Computed properties of CaCdSn (P63/mmc)

This crystal was modelled from CaZnSn (P63/mmc) by replacing Zn by Cd.

Method
We optimised the atoms and lattice with plane-wave PBEsol, keeping the symmetry. For comparison we relaxed it with the hybrid HSE06, the machine-learned potential SevenNet-0 and r2SCAN.

Computing times, on virtual CPUs of a shared Intel Xeon server
Method | k-points | One run
PBEsol | 10×10×5 | 53 s on 1 CPU
r2SCAN | 10×10×5 | 51 s on 1 CPU
HSE06 | 8×8×4 | 70 s on 6 CPUs
SevenNet-0 | n/a | under 1 s on 1 CPU
One run is the wall time to compute the 6-atom cell from scratch, at fixed geometry with those k-points, plus any analysis of its bands, orbitals and charges, which differs between methods.

A machine-learned potential finds that this structure, once disturbed, distorts and gains at least 57 meV per atom. PBEsol: This metal's shear constants change too much with the k-mesh or smearing to give. HSE06 tends to make a metal's bands too wide and its moments too large, so a GGA is often nearer to measurement. The density of states is a broadened average over interpolated bands, and can be 20% or more from the value at the Fermi level itself.

Structure
The crystal is hexagonal, P63/mmc (No. 194), with a = 4.856 Å, c = 7.513 Å. Its sites are Ca 2a (0, 0, 0); Cd 2c (1/3, 2/3, 1/4); Sn 2d (2/3, 1/3, 1/4).

Properties
Formation energy (eV/atom): PBEsol gives −0.508, HSE06 gives −0.493, SevenNet-0 gives −0.506, r2SCAN gives −0.533
Volume per atom (Å³): PBEsol gives 25.57, HSE06 gives 27.31, SevenNet-0 gives 26.77, r2SCAN gives 27.16
Bulk modulus (GPa): PBEsol gives 44, HSE06 gives 40, SevenNet-0 gives 34, r2SCAN gives 37
Density of states at E_F (states/eV per atom): PBEsol gives 0.27, HSE06 gives 0.16, r2SCAN gives 0.18
Highest phonon at Γ (cm⁻¹): PBEsol gives 205, HSE06 gives 198, SevenNet-0 gives 136, r2SCAN gives 196

It has no band gap in PBEsol, and the states at the Fermi level are mainly Sn p and Ca d. It has none in HSE06 either.

Experiment
A sample of this composition has been made, with a cell that fits P-62m (Laha et al., 2020).

Stability
At 0 K, PBEsol finds it unstable, with imaginary vibration at the zone centre (down to 87i cm⁻¹).